Relaxed structures: NbS2

In NbS2, one S atom in 16 was replaced by F, I or Bi. All runs used one cell of 24 atoms, in which the atoms and the lattice relaxed.

NbS2 (P63/mmc), relaxed in r2SCAN+rVV10 (our DFT code):
{"group": "P6_3/mmc", "cell": {"a": 3.338, "c": 12.041}, "sites": [["Nb", "2b", 0, 0, 0.25], ["S", "4f", "1/3", "2/3", 0.6209]]}

NbS2 (P63/mmc), relaxed in BEEF-vdW (VASP):
{"group": "P6_3/mmc", "cell": {"a": 3.352, "c": 12.903}, "sites": [["Nb", "2b", 0, 0, 0.25], ["S", "4f", "1/3", "2/3", 0.1287]]}

F substituting for S in NbS2 (P63/mmc), 1 in 16, relaxed in r2SCAN+rVV10 (our DFT code):
{"group": "P3m1", "cell": {"a": 6.634, "c": 12.046}, "sites": [["F", "1a", 0, 0, 0.1495], ["Nb", "1b", "1/3", "2/3", 0.2484], ["Nb", "1b", "1/3", "2/3", 0.7505], ["Nb", "3d", 0.3224, 0.1612, 0.7493], ["Nb", "3d", 0.3425, 0.1713, 0.2486], ["S", "1a", 0, 0, 0.3743], ["S", "1c", "2/3", "1/3", 0.6231], ["S", "1c", "2/3", "1/3", 0.8751], ["S", "3d", 0.0012, 0.5006, 0.1176], ["S", "3d", 0.1674, 0.3348, 0.8805], ["S", "3d", 0.1682, 0.3365, 0.619], ["S", "3d", 0.5019, 0.0038, 0.3781]]}

F substituting for S in NbS2 (P63/mmc), 1 in 16, relaxed in rVV10 (our DFT code):
{"group": "P3m1", "cell": {"a": 6.699, "c": 12.036}, "sites": [["F", "1a", 0, 0, 0.1474], ["Nb", "1b", "1/3", "2/3", 0.2482], ["Nb", "1b", "1/3", "2/3", 0.7506], ["Nb", "3d", 0.3323, 0.1662, 0.7495], ["Nb", "3d", 0.3419, 0.171, 0.2485], ["S", "1a", 0, 0, 0.3759], ["S", "1c", "2/3", "1/3", 0.6181], ["S", "1c", "2/3", "1/3", 0.8803], ["S", "3d", 0.0011, 0.5005, 0.1157], ["S", "3d", 0.1661, 0.3323, 0.8816], ["S", "3d", 0.1671, 0.3342, 0.6181], ["S", "3d", 0.5018, 0.0037, 0.3798]]}

F substituting for S in NbS2 (P63/mmc), 1 in 16, relaxed in BEEF-vdW (VASP):
{"group": "P3m1", "cell": {"a": 6.662, "c": 12.876}, "sites": [["F", "1a", 0, 0, 0.1528], ["Nb", "1b", "1/3", "2/3", 0.2488], ["Nb", "1b", "1/3", "2/3", 0.7505], ["Nb", "3d", 0.3255, 0.1627, 0.7498], ["Nb", "3d", 0.3436, 0.1718, 0.2482], ["S", "1a", 0, 0, 0.366], ["S", "1c", "2/3", "1/3", 0.6303], ["S", "1c", "2/3", "1/3", 0.869], ["S", "3d", 0.0014, 0.5007, 0.1254], ["S", "3d", 0.1671, 0.3343, 0.8729], ["S", "3d", 0.1677, 0.3354, 0.6273], ["S", "3d", 0.5021, 0.0041, 0.3705]]}

I substituting for S in NbS2 (P63/mmc), 1 in 16, relaxed in r2SCAN+rVV10 (our DFT code):
{"group": "P3m1", "cell": {"a": 6.717, "c": 12.364}, "sites": [["I", "1a", 0, 0, 0.1009], ["Nb", "1b", "1/3", "2/3", 0.2617], ["Nb", "1b", "1/3", "2/3", 0.7415], ["Nb", "3d", 0.3458, 0.1729, 0.744], ["Nb", "3d", 0.3545, 0.1773, 0.2602], ["S", "1a", 0, 0, 0.3723], ["S", "1c", "2/3", "1/3", 0.6154], ["S", "1c", "2/3", "1/3", 0.8744], ["S", "3d", 0.0027, 0.5013, 0.3873], ["S", "3d", 0.0029, 0.5014, 0.1334], ["S", "3d", 0.1647, 0.3294, 0.6196], ["S", "3d", 0.1668, 0.3336, 0.8668]]}

I substituting for S in NbS2 (P63/mmc), 1 in 16, relaxed in rVV10 (our DFT code):
{"group": "P3m1", "cell": {"a": 6.789, "c": 12.351}, "sites": [["I", "1a", 0, 0, 0.0984], ["Nb", "1b", "1/3", "2/3", 0.2614], ["Nb", "1b", "1/3", "2/3", 0.7414], ["Nb", "3d", 0.3441, 0.172, 0.7443], ["Nb", "3d", 0.3546, 0.1773, 0.2602], ["S", "1a", 0, 0, 0.3735], ["S", "1c", "2/3", "1/3", 0.6145], ["S", "1c", "2/3", "1/3", 0.8762], ["S", "3d", 0.0026, 0.5013, 0.1313], ["S", "3d", 0.0028, 0.5014, 0.3891], ["S", "3d", 0.1648, 0.3295, 0.6178], ["S", "3d", 0.1671, 0.3343, 0.8689]]}

I substituting for S in NbS2 (P63/mmc), 1 in 16, relaxed in BEEF-vdW (VASP):
{"group": "P3m1", "cell": {"a": 6.746, "c": 13.16}, "sites": [["I", "1a", 0, 0, 0.1055], ["Nb", "1b", "1/3", "2/3", 0.2607], ["Nb", "1b", "1/3", "2/3", 0.7439], ["Nb", "3d", 0.3432, 0.1716, 0.7451], ["Nb", "3d", 0.3538, 0.1769, 0.2584], ["S", "1a", 0, 0, 0.3639], ["S", "1c", "2/3", "1/3", 0.624], ["S", "1c", "2/3", "1/3", 0.8674], ["S", "3d", 0.0015, 0.5008, 0.379], ["S", "3d", 0.003, 0.5015, 0.1393], ["S", "3d", 0.1653, 0.3306, 0.6277], ["S", "3d", 0.1664, 0.3327, 0.8619]]}

Bi substituting for S in NbS2 (P63/mmc), 1 in 16, relaxed in r2SCAN+rVV10 (our DFT code):
{"group": "P3m1", "cell": {"a": 6.641, "c": 12.285}, "sites": [["Bi", "1a", 0, 0, 0.0617], ["Nb", "1b", "1/3", "2/3", 0.2593], ["Nb", "1b", "1/3", "2/3", 0.746], ["Nb", "3d", 0.3294, 0.1647, 0.2623], ["Nb", "3d", 0.3467, 0.1734, 0.7463], ["S", "1a", 0, 0, 0.3847], ["S", "1c", "2/3", "1/3", 0.616], ["S", "1c", "2/3", "1/3", 0.8785], ["S", "3d", 0.0024, 0.5012, 0.1308], ["S", "3d", 0.1651, 0.3302, 0.8717], ["S", "3d", 0.1655, 0.3311, 0.6209], ["S", "3d", 0.5026, 0.0051, 0.386]]}

Bi substituting for S in NbS2 (P63/mmc), 1 in 16, relaxed in rVV10 (our DFT code):
{"group": "P3m1", "cell": {"a": 6.717, "c": 12.397}, "sites": [["Bi", "1a", 0, 0, 0.064], ["Nb", "1b", "1/3", "2/3", 0.2609], ["Nb", "1b", "1/3", "2/3", 0.7436], ["Nb", "3d", 0.3307, 0.1654, 0.2644], ["Nb", "3d", 0.3447, 0.1724, 0.7444], ["S", "1a", 0, 0, 0.3869], ["S", "1c", "2/3", "1/3", 0.6143], ["S", "1c", "2/3", "1/3", 0.8767], ["S", "3d", 0.0025, 0.5013, 0.1321], ["S", "3d", 0.1656, 0.3312, 0.6182], ["S", "3d", 0.1657, 0.3315, 0.8703], ["S", "3d", 0.5021, 0.0042, 0.3885]]}

Bi substituting for S in NbS2 (P63/mmc), 1 in 16, relaxed in BEEF-vdW (VASP):
{"group": "P3m1", "cell": {"a": 6.668, "c": 13.09}, "sites": [["Bi", "1a", 0, 0, 0.0711], ["Nb", "1b", "1/3", "2/3", 0.2588], ["Nb", "1b", "1/3", "2/3", 0.7462], ["Nb", "3d", 0.3296, 0.1648, 0.2616], ["Nb", "3d", 0.3437, 0.1718, 0.7467], ["S", "1a", 0, 0, 0.3777], ["S", "1c", "2/3", "1/3", 0.624], ["S", "1c", "2/3", "1/3", 0.8705], ["S", "3d", 0.0038, 0.5019, 0.1375], ["S", "3d", 0.1656, 0.3313, 0.628], ["S", "3d", 0.1658, 0.3316, 0.8653], ["S", "3d", 0.5026, 0.0051, 0.3781]]}
